Sr2FeNbO6 (C2/m)

Sr2FeNbO6 was modelled from Sr2TiNbO6 (C2/m) by replacing Ti by Fe.

How was it computed?
The geometry is from PBEsol (our DFT code, 420 eV cutoff) under symmetry constraints. Single-point runs followed with r2SCAN (GPAW) and LDA (Quantum ESPRESSO). Values from the machine-learned potential SevenNet-0 follow a separate relaxation.

Computing times, on virtual CPUs of a shared AMD EPYC server
Method | k-points | One run
PBEsol (our DFT code) | 7×7×7 | 98 s on 1 CPU
LDA (Quantum ESPRESSO) | 7×7×7 | not given
r2SCAN (GPAW) | 7×7×7 | not given
HSE06 (our DFT code) | 7×7×7 | 2.9 min on 8 CPUs
SevenNet-0 | n/a | under 1 s on 1 CPU
PBEsol+DMFT (w2dynamics) | 8×8×8 | not given
One run is the wall time to compute the 10-atom cell from scratch, at fixed geometry with those k-points, plus any analysis of its bands, orbitals and charges, which differs between methods. DMFT's k-points and times are for primitive cells, which can have fewer atoms, and one run covers its bands and all the iterations of its loop.

The density of states is a broadened average over interpolated bands, and can be 20% or more from the value at the Fermi level itself. Bulk Sr2FeNbO6 was computed with parallel spins. At its relaxed geometry under PBEsol, the lower of two antiparallel starts ends about 60 meV per magnetic atom lower, so the moment, gap and stability given are not the ground state's.

What does the calculation predict?
Property | Method and value
Band gap (eV) | PBEsol gives 0.00, r2SCAN gives 0.99, LDA gives 0.00
Formation energy (eV/atom) | PBEsol gives −2.605
Spin moment per atom (μB) | PBEsol gives 0.49, r2SCAN gives 0.50, LDA gives 0.14
Volume per atom (Å³) | PBEsol gives 12.33, SevenNet-0 gives 12.96
Density of states at E_F (states/eV per atom) | PBEsol gives 0.17, LDA gives 0.59
Highest phonon at Γ (cm⁻¹) | PBEsol gives 771, SevenNet-0 gives 743

It has no band gap in PBEsol, and the states at the Fermi level are mainly Fe d and O p. Dynamical mean-field theory (PBEsol+DMFT in w2dynamics; U = 7.2 eV and J = 0.82 eV on Fe d; a static U of 8 eV on O p) describes the paramagnet at 600 K. Such results depend on U and J, and a gap is typically 0.6 eV off. The paramagnet is an insulator, whose states are 43% Fe d just below the gap and 2% just above. It has a gap of about 2.5 eV and unscreened d moments of up to 4.7 μB.

What is known of its stability?
At 0 K, PBEsol finds almost no stiffness against one strain.

Where are the atoms?
Monoclinic, C2/m (No. 12), with a = 9.666 Å, b = 5.579 Å, c = 5.618 Å, β = 125.5°
O 4i (0.252, 0, 0.308), 8j (0.470, 0.249, 0.222)
Fe 2a (0, 0, 0)
Sr 4i (0.749, 0, 0.246)
Nb 2d (0, 1/2, 1/2)